Crystal record: LuMn4As2 (P42/mnm)

The starting structure is that of TbNi4As2 (P42/mnm), with Ni replaced by Mn, and Tb replaced by Lu.

Method
VASP relaxed the atoms and the lattice in PBE, with PBE PAW potentials (Mn_pv, As, Lu_3), a 520 eV cutoff, Gaussian smearing of 0.1 eV and 4×4×7 k-points along the computed cell's own vectors. The spins are collinear and spin–orbit coupling is left out, so no moment has an orbital part. An atom's moment is the part within a sphere round it, so the atoms' moments needn't add up to the cell's. In a test, such moments on V to Ni lay typically 0.2 to 0.4 μB from measured ordered moments. In a test, a search of spin orders like the one below ended with antiparallel spins for three in four known antiferromagnets, and with parallel ones for seven in eight ferromagnets.

Computing times, on virtual CPUs of a shared Intel Xeon server
Method | k-points | Work | Runs | Total CPU time
PBE (VASP) | 4×4×7 | 1 cell of 14 atoms, relaxed | 12 | 21 h
A total includes any relaxation, mostly from another method's geometry, and further runs for band edges, spin states, other properties or references, whose cells and meshes can differ.

The PBE formation energy is against the pure elements, each relaxed by the same method, and has no fitted corrections. In a test on known compounds, such values lay typically 0.05 eV per atom from measured enthalpies, and over 0.18 in one case of ten. It doesn't show whether the crystal is stable against other compounds.

Structure
The crystal is tetragonal (P42/mnm). Its 14-atom cell in JSON:
{"lattice_angstrom": [[7.2407, 0.0, 0.0], [0.0, 7.2407, 0.0], [0.0, 0.0, 3.8201]], "species": ["Mn", "Mn", "Mn", "Mn", "Mn", "Mn", "Mn", "Mn", "As", "As", "As", "As", "Lu", "Lu"], "fractional": [[0.585, 0.1445, 0.5], [0.415, 0.8555, 0.5], [0.085, 0.3555, 0.0], [0.915, 0.6445, 0.0], [0.1445, 0.585, 0.5], [0.8555, 0.415, 0.5], [0.3555, 0.085, 0.0], [0.6445, 0.915, 0.0], [0.7142, 0.7142, 0.5], [0.2858, 0.2858, 0.5], [0.2142, 0.7858, 0.0], [0.7858, 0.2142, 0.0], [0.5, 0.5, 0.0], [0.0, 0.0, 0.5]]}

Spin moments in μB, in the same order of atoms:
PBE: 1.60 1.60 1.60 1.60 −1.60 −1.60 −1.60 −1.60 0.00 0.00 0.00 0.00 0.00 0.00

Results
Property | Method and value
Net spin moment of the 14-atom cell | PBE gives 0.00 μB
Formation energy | PBE gives −0.403 eV/atom
Volume | PBE gives 14.31 Å³ per atom

In PBE the state given has antiparallel spins that cancel, and no gap or one of under 0.1 eV. Its spins started with sizes of 4 μB on Mn. The crystal was first relaxed from a start with parallel spins, and two other patterns of signs were then tried at that geometry. The lower lay 26 meV per atom of Mn below the first state, so it was relaxed in its turn and is the one given. The first had parallel spins, with a net moment of 11.34 μB for this cell. An order that wasn't tried may lie lower. The relaxation kept the symmetry of the atoms and their starting spins. Any distortions of under 0.02 Å were then averaged out.